Computed properties of HfMoSn (I4/mmm)

HfMoSn was modelled from HfNbSn (I4/mmm) by replacing Nb by Mo.

The geometry is from r2SCAN (our DFT code, 500 eV cutoff) under symmetry constraints. Values from the hybrid HSE06 (our DFT code), PBEsol (our DFT code) and the machine-learned potential PET-MAD-S 1.6 follow a separate relaxation.

Computing times, on virtual CPUs of a shared AMD EPYC server
Method | k-points | One run
r2SCAN (our DFT code) | 9×9×9 | 59 s on 1 CPU
PBEsol (our DFT code) | 9×9×9 | 39 s on 1 CPU
r2SCAN+SOC (our DFT code) | 9×9×9 | 83 s on 2 CPUs
HSE06 (our DFT code) | 7×7×7 | 67 s on 6 CPUs
PET-MAD-S 1.6 | n/a | under 1 s on 1 CPU
PBEsol+DMFT (w2dynamics) | 8×8×8 | not given
One run is the wall time to compute the 6-atom cell from scratch, at fixed geometry with those k-points, plus any analysis of its bands, orbitals and charges, which differs between methods. DMFT's k-points and times are for primitive cells, which can have fewer atoms, and one run covers its bands and all the iterations of its loop.

HSE06 tends to make a metal's bands too wide and its moments too large, so a GGA is often nearer to measurement. The density of states is a broadened average over interpolated bands, and can be 20% or more from the value at the Fermi level itself.

The crystal is tetragonal (I4/mmm). Its primitive cell in extended XYZ format, in Å:
6
Lattice="0 -4.1313 0 -4.1313 0 0 2.0657 -2.0657 -7.1248" pbc="T T T"
Mo 0 -2.066 0
Mo -2.066 0 0
Sn -2.066 -2.066 -2
Sn 0 -4.131 -5.124
Hf -2.066 -2.066 -4.981
Hf 0 -4.131 -2.143

Property | r2SCAN | HSE06 | PBEsol | PET-MAD-S 1.6
Formation energy (eV/atom) | −0.170 | −0.179 | −0.185 | −0.121
Volume per atom (Å³) | 20.27 | 20.11 | 19.75 | 19.98
Density of states at E_F (states/eV per atom) | 0.66 | 0.45 | 0.72 | n/a
Highest phonon at Γ (cm⁻¹) | 235 | 241 | 236 | 202

It has no band gap in r2SCAN, and the states at the Fermi level are mainly Mo d and Hf d. It has none in HSE06 either. BLYP in the program VASP disagrees on the volume per atom, giving 22.20 Å³. Dynamical mean-field theory (PBEsol+DMFT in w2dynamics; U = 3.2 eV and J = 0.53 eV on Mo d) describes the paramagnet at 600 K. Such results depend on U and J. The paramagnet is a Fermi liquid. It has a mass enhancement of 1.1 and no large unscreened d moment.

At 0 K, r2SCAN finds no imaginary vibration at the zone centre, though PBEsol finds it unstable against strain.